Relaxed structures: FeIr2Rh

Films of FeIr2Rh with (100) faces were cut to different thicknesses. Each has the bulk's composition, and bare surfaces. Indices refer to the conventional cell of the ordered crystal (I4/mmm). On the tetragonal axes of the simpler crystal in which Fe and Rh aren't told apart, (100) is of the type {110}. The in-plane lattice was held at the bulk's, and all atoms relaxed.

FeIr2Rh (I4/mmm), spin-polarized, relaxed in PBEsol:
{"group": "I4/mmm", "cell": {"a": 3.776, "c": 7.457}, "sites": [["Fe", "2a", 0, 0, 0], ["Ir", "4d", 0, 0.5, 0.25], ["Rh", "2b", 0, 0, 0.5]]}

FeIr2Rh (I4/mmm), spin-polarized, relaxed in r2SCAN+rVV10:
{"group": "I4/mmm", "cell": {"a": 3.795, "c": 7.515}, "sites": [["Fe", "2a", 0, 0, 0], ["Ir", "4d", 0, 0.5, 0.25], ["Rh", "2b", 0, 0, 0.5]]}

The (100) surface of FeIr2Rh (I4/mmm), 3.8 Å film, spin-polarized, relaxed in r2SCAN:
8
Lattice="7.5418 0 0 0 3.8065 0 0 0 14.888" pbc="T T F"
Fe 3.771 1.903 6.532
Ir 1.847 0 6.596
Ir 5.695 0 6.596
Rh 0 1.903 6.578
Rh 3.771 0 8.31
Ir 1.924 1.903 8.292
Ir 5.618 1.903 8.292
Fe 0 0 8.356

The (100) surface of FeIr2Rh (I4/mmm), 3.8 Å film, spin-polarized, relaxed in PBEsol:
8
Lattice="7.4569 0 0 0 3.776 0 0 0 14.888" pbc="T T F"
Rh 0 1.888 6.487
Ir 1.9 0 6.598
Ir 5.557 0 6.598
Fe 3.728 1.888 6.705
Fe 0 0 8.183
Ir 1.829 1.888 8.29
Ir 5.628 1.888 8.29
Rh 3.728 0 8.401

The (100) surface of FeIr2Rh (I4/mmm), 3.8 Å film, spin-polarized, relaxed in r2SCAN+rVV10:
8
Lattice="7.5152 0 0 0 3.7948 0 0 0 14.888" pbc="T T F"
Fe 3.758 1.897 6.534
Ir 1.846 0 6.594
Ir 5.67 0 6.594
Rh 0 1.897 6.57
Rh 3.758 0 8.318
Ir 1.912 1.897 8.294
Ir 5.603 1.897 8.294
Fe 0 0 8.354

The (100) surface of FeIr2Rh (I4/mmm), 5.7 Å film, spin-polarized, relaxed in r2SCAN:
12
Lattice="7.5418 0 0 0 3.8065 0 0 0 16.776" pbc="T T F"
Fe 3.771 1.903 6.514
Ir 1.872 0 6.569
Ir 5.67 0 6.569
Rh 0 1.903 6.561
Fe 0 0 8.388
Rh 3.771 0 8.388
Ir 1.919 1.903 8.388
Ir 5.622 1.903 8.388
Ir 1.872 0 10.207
Ir 5.67 0 10.207
Rh 0 1.903 10.215
Fe 3.771 1.903 10.262

The (100) surface of FeIr2Rh (I4/mmm), 5.7 Å film, spin-polarized, relaxed in PBEsol:
12
Lattice="7.4569 0 0 0 3.776 0 0 0 16.776" pbc="T T F"
Ir 1.85 0 6.588
Ir 5.607 0 6.588
Rh 0 1.888 6.551
Fe 3.728 1.888 6.552
Fe 0 0 8.388
Rh 3.728 0 8.388
Ir 1.879 1.888 8.388
Ir 5.578 1.888 8.388
Ir 1.85 0 10.188
Ir 5.607 0 10.188
Rh 0 1.888 10.225
Fe 3.728 1.888 10.224

The (100) surface of FeIr2Rh (I4/mmm), 5.7 Å film, spin-polarized, relaxed in r2SCAN+rVV10:
12
Lattice="7.5152 0 0 0 3.7948 0 0 0 16.776" pbc="T T F"
Fe 3.758 1.897 6.51
Ir 1.867 0 6.569
Ir 5.648 0 6.569
Rh 0 1.897 6.561
Fe 0 0 8.388
Rh 3.758 0 8.388
Ir 1.91 1.897 8.388
Ir 5.606 1.897 8.388
Ir 1.867 0 10.207
Ir 5.648 0 10.207
Rh 0 1.897 10.215
Fe 3.758 1.897 10.266

The (100) surface of FeIr2Rh (I4/mmm), 7.6 Å film, spin-polarized, relaxed in r2SCAN:
16
Lattice="7.5418 0 0 0 3.8065 0 0 0 18.664" pbc="T T F"
Fe 3.771 1.903 6.515
Ir 1.872 0 6.564
Ir 5.67 0 6.564
Rh 0 1.903 6.559
Fe 0 0 8.373
Rh 3.771 0 8.373
Ir 1.896 1.903 8.363
Ir 5.646 1.903 8.363
Ir 1.875 0 10.301
Ir 5.667 0 10.301
Rh 0 1.903 10.291
Fe 3.771 1.903 10.291
Fe 0 0 12.149
Rh 3.771 0 12.105
Ir 1.899 1.903 12.1
Ir 5.643 1.903 12.1

The (100) surface of FeIr2Rh (I4/mmm), 7.6 Å film, spin-polarized, relaxed in PBEsol:
16
Lattice="7.4569 0 0 0 3.776 0 0 0 18.664" pbc="T T F"
Ir 1.848 0 6.587
Ir 5.609 0 6.587
Rh 0 1.888 6.57
Fe 3.728 1.888 6.569
Fe 0 0 8.356
Rh 3.728 0 8.371
Ir 1.874 1.888 8.383
Ir 5.582 1.888 8.383
Ir 1.854 0 10.281
Ir 5.603 0 10.281
Rh 0 1.888 10.293
Fe 3.728 1.888 10.308
Fe 0 0 12.095
Rh 3.728 0 12.094
Ir 1.881 1.888 12.077
Ir 5.576 1.888 12.077

The (100) surface of FeIr2Rh (I4/mmm), 7.6 Å film, spin-polarized, relaxed in r2SCAN+rVV10:
16
Lattice="7.5152 0 0 0 3.7948 0 0 0 18.664" pbc="T T F"
Fe 3.758 1.897 6.515
Ir 1.867 0 6.567
Ir 5.648 0 6.567
Rh 0 1.897 6.561
Fe 0 0 8.375
Rh 3.758 0 8.377
Ir 1.889 1.897 8.367
Ir 5.626 1.897 8.367
Ir 1.869 0 10.297
Ir 5.647 0 10.297
Rh 0 1.897 10.287
Fe 3.758 1.897 10.289
Fe 0 0 12.149
Rh 3.758 0 12.103
Ir 1.89 1.897 12.097
Ir 5.625 1.897 12.097
